Relaxed structures from a DFT study of N on As's site in BAs (F-43m); N relaxed off the site

They can include metastable forms, forms that only their symmetry keeps from distorting, and reference structures, such as a clean host or a free molecule. Many lattices were held, and may come from another functional.

A supercell with the defect (31 As, 32 B and 1 N atoms, charge -1, net moment 1 μB), relaxed in r2SCAN:
64
Lattice="0 9.573 0 -9.573 0 0 0 0 9.573" pbc="T T T"
B -2.374 2.395 0.012
B -4.816 4.741 0.003
B -0.001 4.768 0.012
B -2.347 7.21 0.003
B -9.226 0.153 0.152
B -7.332 2.047 0.152
N -8.089 0.909 0.908
As -3.583 1.193 1.193
As -6.056 3.497 1.205
As -1.215 3.608 1.222
As -8.373 5.976 1.193
As -3.602 5.995 1.197
As -5.984 8.378 1.161
As -1.104 8.45 1.205
B -7.332 0.153 2.046
B -2.374 0.012 2.394
B -4.786 2.396 2.396
B -7.192 4.768 2.394
B -2.417 4.811 2.4
B -4.799 7.193 2.384
B -0.003 7.18 2.396
B -0.15 2.543 2.543
As -6.056 1.206 3.497
As -8.385 8.45 3.497
As -1.215 1.223 3.608
As -8.402 3.608 3.608
As -3.6 3.593 3.593
As -5.991 5.982 3.574
As -1.199 5.994 3.593
As -3.588 8.385 3.574
B -4.816 0.003 4.74
B -7.183 7.21 4.74
B -0.001 0.012 4.767
B -7.192 2.395 4.767
B -2.417 2.4 4.81
B -4.799 4.788 4.788
B -0.006 4.811 4.81
B -2.395 7.192 4.788
As -8.373 1.193 5.976
As -3.602 1.198 5.995
As -5.991 3.575 5.981
As -1.199 3.593 5.993
As -8.377 5.995 5.995
As -3.587 5.98 5.98
As -5.976 8.369 5.951
As -1.181 8.384 5.981
B -2.347 0.003 7.209
B -4.799 2.385 7.192
B -0.003 2.396 7.179
B -7.183 4.741 7.209
B -2.395 4.788 7.192
B -9.564 7.193 7.192
B -4.779 7.173 7.172
B -7.158 9.551 7.153
As -5.984 1.162 8.377
As -1.104 1.206 8.449
As -8.385 3.497 8.449
As -3.588 3.575 8.384
As -5.976 5.952 8.369
As -1.181 5.982 8.384
As -8.341 8.378 8.377
As -3.558 8.369 8.369
B -7.158 7.153 9.551
B -4.76 9.551 9.551

A supercell with the defect (107 As, 108 B and 1 N atoms, charge -1, net moment 1 μB), relaxed in r2SCAN:
216
Lattice="0 14.3596 0 -14.3596 0 0 0 0 14.3596" pbc="T T T"
B -4.774 0.004 0.004
B -7.18 2.387 0.001
B -2.372 2.401 0.016
B -9.625 4.727 0.009
B -4.786 4.786 0.004
B -0.007 4.767 0.016
B -11.97 7.168 0.004
B -7.19 7.164 0.003
B -2.392 7.179 0.004
B -14.353 9.574 0.001
B -4.77 9.584 0.002
B -2.334 12.019 0.008
B -14.011 0.156 0.155
B -12.123 2.048 0.156
N -12.877 0.908 0.911
As -8.382 1.19 1.191
As -3.578 1.201 1.202
As -10.855 3.489 1.21
As -5.985 3.587 1.198
As -1.216 3.61 1.227
As -13.168 5.971 1.202
As -8.405 5.952 1.199
As -3.605 5.998 1.203
As -10.772 8.37 1.195
As -5.989 8.381 1.197
As -1.194 8.378 1.198
As -13.157 10.775 1.191
As -8.378 10.771 1.189
As -3.56 10.797 1.198
As -10.77 13.163 1.16
As -5.977 13.165 1.194
As -1.097 13.247 1.208
B -12.122 0.156 2.045
B -7.18 0.001 2.387
B -2.372 0.016 2.399
B -9.578 2.394 2.395
B -4.786 2.395 2.395
B -11.982 4.767 2.4
B -7.186 4.783 2.395
B -2.418 4.811 2.4
B -9.581 7.171 2.393
B -4.798 7.192 2.396
B -0.001 7.179 2.395
B -11.967 9.574 2.387
B -7.184 9.578 2.39
B -2.389 9.579 2.395
B -9.579 11.973 2.376
B -4.777 11.975 2.393
B -0.001 11.972 2.394
B -0.148 2.545 2.541
As -10.855 1.209 3.49
As -13.174 13.247 3.491
As -5.985 1.198 3.588
As -1.215 1.226 3.608
As -13.193 3.61 3.609
As -8.383 3.586 3.587
As -3.599 3.597 3.598
As -10.78 5.972 3.587
As -5.992 5.987 3.59
As -1.205 5.992 3.598
As -13.164 8.378 3.588
As -8.383 8.377 3.585
As -3.594 8.385 3.59
As -10.774 10.782 3.575
As -5.984 10.777 3.585
As -1.193 10.776 3.586
As -8.389 13.167 3.575
As -3.579 13.173 3.586
B -9.626 0.008 4.727
B -11.974 12.019 4.727
B -4.785 0.005 4.786
B -0.006 0.016 4.765
B -11.982 2.401 4.766
B -7.186 2.395 4.782
B -2.417 2.4 4.811
B -9.577 4.785 4.784
B -4.797 4.791 4.791
B -0.007 4.811 4.811
B -11.97 7.179 4.786
B -7.187 7.183 4.787
B -2.397 7.191 4.791
B -9.58 9.58 4.779
B -4.789 9.581 4.787
B -0.001 9.579 4.782
B -7.186 11.974 4.779
B -2.39 11.971 4.784
As -13.168 1.202 5.971
As -8.404 1.198 5.953
As -3.604 1.203 5.998
As -10.78 3.586 5.973
As -5.992 3.589 5.987
As -1.204 3.597 5.992
As -13.169 5.998 5.999
As -8.384 5.982 5.983
As -3.594 5.987 5.987
As -10.773 8.378 5.977
As -5.986 8.379 5.982
As -1.196 8.385 5.988
As -13.164 10.797 5.953
As -8.379 10.772 5.975
As -3.589 10.777 5.983
As -10.78 13.173 5.958
As -5.985 13.167 5.977
As -1.193 13.173 5.972
B -11.97 0.004 7.168
B -7.19 0.003 7.164
B -2.392 0.005 7.179
B -9.581 2.393 7.17
B -4.798 2.396 7.191
B -0.001 2.395 7.179
B -11.97 4.786 7.179
B -7.187 4.787 7.183
B -2.397 4.791 7.19
B -9.579 7.18 7.179
B -4.789 7.183 7.183
B -0.002 7.192 7.191
B -11.968 9.584 7.164
B -7.182 9.576 7.177
B -2.393 9.581 7.183
B -9.578 11.972 7.163
B -4.786 11.973 7.179
B 0.001 11.975 7.17
As -10.772 1.194 8.371
As -5.989 1.197 8.382
As -1.194 1.198 8.379
As -13.164 3.587 8.379
As -8.383 3.584 8.377
As -3.594 3.589 8.386
As -10.773 5.976 8.379
As -5.986 5.982 8.38
As -1.196 5.987 8.386
As -13.163 8.381 8.382
As -8.377 8.373 8.374
As -3.588 8.379 8.38
As -10.769 10.768 8.365
As -5.98 10.77 8.374
As -1.191 10.777 8.377
As -13.16 13.165 8.37
As -8.375 13.162 8.364
As -3.583 13.167 8.379
B -14.353 0.001 9.574
B -4.77 0.003 9.584
B -11.967 2.387 9.574
B -7.184 2.39 9.578
B -2.389 2.395 9.579
B -9.58 4.779 9.58
B -4.789 4.787 9.581
B -0.001 4.783 9.579
B -11.969 7.164 9.584
B -7.182 7.177 9.576
B -2.393 7.183 9.581
B -14.356 9.578 9.578
B -9.573 9.568 9.568
B -4.783 9.576 9.575
B -11.961 11.961 9.562
B -7.174 11.967 9.568
B -2.385 11.974 9.58
B -9.567 14.355 9.562
As -13.157 1.19 10.775
As -8.378 1.188 10.772
As -3.559 1.198 10.798
As -10.774 3.574 10.783
As -5.984 3.584 10.777
As -1.193 3.586 10.777
As -13.164 5.952 10.798
As -8.379 5.974 10.773
As -3.589 5.982 10.777
As -10.769 8.364 10.769
As -5.98 8.373 10.771
As -1.191 8.377 10.777
As -13.155 10.771 10.771
As -8.37 10.763 10.764
As -3.582 10.772 10.773
As -10.758 13.151 10.751
As -5.971 13.162 10.769
As -1.181 13.167 10.782
B -11.941 14.335 11.945
B -2.333 0.008 12.019
B -9.58 2.376 11.973
B -4.777 2.393 11.975
B -0.001 2.394 11.972
B -11.975 4.727 12.019
B -7.186 4.779 11.974
B -2.391 4.785 11.971
B -9.578 7.163 11.972
B -4.786 7.18 11.972
B 0 7.171 11.975
B -11.961 9.562 11.961
B -7.174 9.568 11.967
B -2.385 9.58 11.974
B -14.342 11.973 11.973
B -9.563 11.957 11.956
B -4.77 11.972 11.972
B -7.168 14.355 11.961
As -10.77 1.161 13.164
As -5.977 1.194 13.165
As -1.097 1.209 13.249
As -13.176 3.489 13.249
As -8.389 3.574 13.168
As -3.579 3.586 13.174
As -10.78 5.957 13.174
As -5.985 5.976 13.167
As -1.193 5.972 13.174
As -13.161 8.37 13.165
As -8.375 8.364 13.163
As -3.584 8.378 13.167
As -10.758 10.75 13.151
As -5.971 10.768 13.163
As -1.181 10.782 13.167
As -13.126 13.163 13.163
As -8.357 13.151 13.151
As -3.565 13.173 13.174
B -11.94 11.945 14.334
B -9.552 14.335 14.335
B -9.567 9.562 14.354
B -7.168 11.961 14.355

A supercell with the defect (31 As, 32 B and 1 N atoms, charge -1, net moment 1 μB), relaxed in HSE06 with r2SCAN's correction to the forces for the k-mesh:
64
Lattice="0 9.5368 0 -9.5368 0 0 0 0 9.5368" pbc="T T T"
B -2.365 2.387 0.013
B -4.798 4.725 0.005
B 0 4.752 0.013
B -2.338 7.185 0.005
B -9.193 0.155 0.154
B -7.306 2.042 0.155
N -8.061 0.907 0.91
As -3.572 1.189 1.191
As -6.037 3.483 1.202
As -1.213 3.596 1.22
As -8.343 5.954 1.191
As -3.591 5.974 1.195
As -5.964 8.347 1.16
As -1.1 8.419 1.203
B -7.305 0.155 2.042
B -2.365 0.014 2.386
B -4.768 2.389 2.387
B -7.164 4.752 2.386
B -2.409 4.795 2.392
B -4.782 7.168 2.377
B -0.002 7.155 2.387
B -0.148 2.535 2.533
As -6.036 1.2 3.485
As -8.354 8.419 3.485
As -1.213 1.217 3.598
As -8.371 3.596 3.599
As -3.589 3.579 3.582
As -5.97 5.959 3.563
As -1.197 5.971 3.582
As -3.576 8.353 3.563
B -4.798 0.007 4.723
B -7.157 7.185 4.723
B 0 0.014 4.751
B -7.164 2.387 4.751
B -2.408 2.393 4.794
B -4.781 4.773 4.771
B -0.006 4.795 4.794
B -2.386 7.167 4.771
As -5.955 8.338 5.932
As -8.343 1.189 5.957
As -3.591 1.193 5.976
As -5.97 3.561 5.962
As -1.197 3.58 5.974
As -8.346 5.973 5.976
As -3.575 5.958 5.96
As -1.178 8.353 5.962
B -4.761 7.148 7.146
B -7.131 9.518 7.127
B -2.338 0.007 7.183
B -4.782 2.378 7.167
B -0.002 2.389 7.154
B -7.157 4.725 7.184
B -2.386 4.773 7.166
B -9.528 7.168 7.167
As -5.964 1.158 8.35
As -5.955 5.929 8.34
As -8.312 8.347 8.349
As -3.546 8.338 8.34
As -1.1 1.2 8.422
As -8.353 3.483 8.422
As -3.576 3.561 8.355
As -1.178 5.959 8.355
B -7.131 7.128 9.516
B -4.742 9.518 9.516

A supercell with the defect (31 As, 32 B and 1 N atoms, charge -1, net moment 1 μB), relaxed in PBEsol with r2SCAN's correction to the forces for the k-mesh:
64
Lattice="0 9.5552 0 -9.5552 0 0 0 0 9.5552" pbc="T T T"
B -2.37 2.391 0.01
B -4.808 4.734 0.005
B 0.001 4.762 0.01
B -2.342 7.199 0.006
B -9.215 0.162 0.161
B -7.327 2.052 0.162
N -8.09 0.921 0.925
As -3.578 1.191 1.193
As -6.05 3.49 1.202
As -1.21 3.599 1.218
As -8.359 5.966 1.193
As -3.598 5.984 1.197
As -5.98 8.368 1.166
As -1.102 8.436 1.202
B -7.326 0.162 2.05
B -2.37 0.012 2.389
B -4.778 2.393 2.391
B -7.176 4.762 2.389
B -2.41 4.801 2.396
B -4.792 7.184 2.382
B -0.002 7.168 2.391
B -0.13 2.523 2.52
As -6.05 1.2 3.492
As -8.367 8.436 3.492
As -1.21 1.217 3.6
As -8.384 3.599 3.6
As -3.595 3.586 3.587
As -5.981 5.971 3.57
As -1.198 5.981 3.588
As -3.583 8.369 3.57
B -4.808 0.007 4.732
B -7.171 7.199 4.732
B 0.001 0.012 4.76
B -7.176 2.391 4.76
B -2.41 2.398 4.799
B -4.789 4.782 4.78
B -0.006 4.801 4.8
B -2.39 7.181 4.78
As -5.967 8.354 5.945
As -8.359 1.191 5.968
As -3.597 1.194 5.987
As -5.981 3.568 5.973
As -1.198 3.586 5.985
As -8.362 5.984 5.988
As -3.582 5.969 5.972
As -1.181 8.369 5.973
B -7.146 9.537 7.142
B -2.342 0.006 7.198
B -4.792 2.384 7.182
B -0.001 2.393 7.168
B -7.17 4.734 7.198
B -2.39 4.782 7.179
B -9.547 7.184 7.182
B -4.771 7.162 7.161
As -5.98 1.163 8.37
As -1.102 1.2 8.44
As -8.368 3.49 8.44
As -3.583 3.568 8.371
As -5.966 5.942 8.357
As -1.18 5.971 8.371
As -8.331 8.368 8.37
As -3.555 8.354 8.357
B -7.146 7.145 9.536
B -4.753 9.537 9.536
